Crystal record: WRu3 (Pmmn)

This crystal was built from WRu3 (P63/mmc) by relaxing it anew from a structure of space group Pmmn.

How was it computed?
The geometry is from r2SCAN (our DFT code, 500 eV cutoff) under symmetry constraints. Values from PBEsol (our DFT code) follow a separate relaxation.

Computing times, on virtual CPUs of a shared AMD EPYC server
Method | k-points | One run
r2SCAN (our DFT code) | 9×7×8 | 82 s on 1 CPU
PBEsol (our DFT code) | 9×7×8 | 52 s on 1 CPU
TM (VASP) | 9×7×8 | not given
r2SCAN+SOC (our DFT code) | 9×7×8 | 92 s on 2 CPUs
HSE06 (our DFT code) | 7×6×7 | 88 s on 6 CPUs
HISS+SOC (our DFT code) | 7×6×7 | 4.5 min on 16 CPUs
One run is the wall time to compute the 8-atom cell from scratch, at fixed geometry with those k-points, plus any analysis of its bands, orbitals and charges, which differs between methods.

The resistivity is only the part that phonons cause in a perfect, ordered crystal, by the Boltzmann equation with harmonic phonons and no thermal expansion. In tests, half of 74 compounds measured 1.1 to 2 times r2SCAN's value, or 1.2 to 2.1 times PBEsol's, in part from their defects. A quarter measured more, carbides often several times as much, and a few about a third less than was computed. Spin-orbit coupling is left out, and can matter with W: in tests with Ta, W, Re, Ir and Pt, leaving it out put the resistivity 4 to 36% low. The mean over directions is the inverse of the mean conductivity, and is near a polycrystal's value.

Where are the atoms?
{"space_group": "Pmmn (No. 59, origin choice 1)", "abc_angstrom": [4.332, 5.477, 4.74], "angles": [90, 90, 90], "sites": [["Ru", "2b", 0.5, 0, 0.1683], ["Ru", "4e", 0, 0.2498, 0.3329], ["W", "2a", 0, 0, 0.8375]]}

What is known of its stability?
At 0 K, r2SCAN finds no imaginary vibration in a supercell of 144 atoms. In r2SCAN another structure, of space group P63/mmc, lies 17 meV/atom lower.

What does the calculation predict?
Method | Formation energy (eV/atom) | Volume per atom (Å³) | Resistivity from phonons at 300 K (mean over directions), in μΩ cm | Bulk modulus (GPa)
r2SCAN | −0.038 | 14.06 | 27.2 | n/a
PBEsol | −0.050 | 13.89 | 24.1 | 340

It has no band gap in r2SCAN, and the states at the Fermi level are mainly Ru d. It has none in HSE06 or HISS+SOC either.